Relaxed structures: VO

Films of VO with (11-20) faces were cut to different thicknesses. Each has the bulk's composition, and bare surfaces. The in-plane lattice was held at the bulk's, and all atoms relaxed.

VO (R-3m), relaxed in r2SCAN:
{"group": "R-3m", "cell": {"a": 2.645, "c": 8.624}, "sites": [["O", "3a", 0, 0, 0], ["V", "3b", 0, 0, 0.5]]}

The (11-20) surface of VO (R-3m), 5.3 Å film, spin-polarized, relaxed in r2SCAN (doubtful):
8
Lattice="4.1937 0.0027 0 -0.8599 3.139 0 0 0 16.9399" pbc="T T F"
O 1.667 1.571 6.308
V -0.43 1.569 6.55
V 2.097 0.001 7.577
O 0 0 7.757
O 1.667 1.571 9.183
V -0.43 1.569 9.363
V 2.097 0.001 10.39
O 0 0 10.632

The (11-20) surface of VO (R-3m), 5.3 Å film, spin-polarized, relaxed in PBEsol (doubtful):
8
Lattice="4.1673 0.0014 0 -0.8555 3.1195 0 0 0 16.9399" pbc="T T F"
O 1.656 1.56 6.496
V -0.428 1.56 6.77
V 2.084 0.001 7.716
O 0 0 7.79
O 1.656 1.56 9.15
V -0.428 1.56 9.224
V 2.084 0.001 10.169
O 0 0 10.444

The (11-20) surface of VO (R-3m), 6.6 Å film, spin-polarized, relaxed in r2SCAN:
10
Lattice="4.1937 0.0027 0 -0.8599 3.139 0 0 0 18.2532" pbc="T T F"
V -0.43 1.569 5.951
O 1.667 1.571 6.279
V 2.097 0.001 7.509
O 0 0 7.684
V -0.43 1.569 9.127
O 1.667 1.571 9.127
O 0 0 10.57
V 2.097 0.001 10.745
O 1.667 1.571 11.974
V -0.43 1.569 12.302

The (11-20) surface of VO (R-3m), 6.6 Å film, spin-polarized, relaxed in PBEsol (doubtful):
10
Lattice="4.1673 0.0014 0 -0.8555 3.1195 0 0 0 18.2532" pbc="T T F"
O 1.656 1.56 6.509
V -0.428 1.56 6.636
O 0 0 7.811
V 2.084 0.001 7.758
V -0.428 1.56 9.127
O 1.656 1.56 9.127
O 0 0 10.442
V 2.084 0.001 10.495
V -0.428 1.56 11.617
O 1.656 1.56 11.744

The (11-20) surface of VO (R-3m), 7.9 Å film, spin-polarized, relaxed in r2SCAN (doubtful):
12
Lattice="4.1937 0.0027 0 -0.8599 3.139 0 0 0 19.5665" pbc="T T F"
V -0.43 1.569 6.205
O 1.667 1.571 6.362
O 0 0 7.573
V 2.097 0.001 7.692
V -0.43 1.569 8.945
O 1.667 1.571 9.148
O 0 0 10.419
V 2.097 0.001 10.622
V -0.43 1.569 11.874
O 1.667 1.571 11.993
O 0 0 13.205
V 2.097 0.001 13.361

The (11-20) surface of VO (R-3m), 7.9 Å film, spin-polarized, relaxed in PBEsol (doubtful):
12
Lattice="4.1673 0.0014 0 -0.8555 3.1195 0 0 0 19.5665" pbc="T T F"
O 1.656 1.56 6.47
V -0.428 1.56 6.692
V 2.084 0.001 7.693
O 0 0 7.784
O 1.656 1.56 9.136
V -0.428 1.56 9.192
O 0 0 10.43
V 2.084 0.001 10.374
O 1.656 1.56 11.783
V -0.428 1.56 11.873
V 2.084 0.001 12.874
O 0 0 13.096

The (11-20) surface of VO (R-3m), 9.2 Å film, spin-polarized, relaxed in r2SCAN (doubtful):
14
Lattice="4.1937 0.0027 0 -0.8599 3.139 0 0 0 20.8799" pbc="T T F"
V -0.43 1.569 6.108
O 1.667 1.571 6.231
V 2.097 0.001 7.49
O 0 0 7.581
V -0.43 1.569 8.843
O 1.667 1.571 9.042
O 0 0 10.44
V 2.097 0.001 10.44
O 1.667 1.571 11.838
V -0.43 1.569 12.037
O 0 0 13.299
V 2.097 0.001 13.39
O 1.667 1.571 14.649
V -0.43 1.569 14.772

The (11-20) surface of VO (R-3m), 9.2 Å film, spin-polarized, relaxed in PBEsol (doubtful):
14
Lattice="4.1673 0.0014 0 -0.8555 3.1195 0 0 0 20.8799" pbc="T T F"
O 1.656 1.56 6.497
V -0.428 1.56 6.676
V 2.084 0.001 7.719
O 0 0 7.816
V -0.428 1.56 9.096
O 1.656 1.56 9.135
O 0 0 10.44
V 2.084 0.001 10.44
O 1.656 1.56 11.744
V -0.428 1.56 11.784
O 0 0 13.064
V 2.084 0.001 13.161
V -0.428 1.56 14.204
O 1.656 1.56 14.383
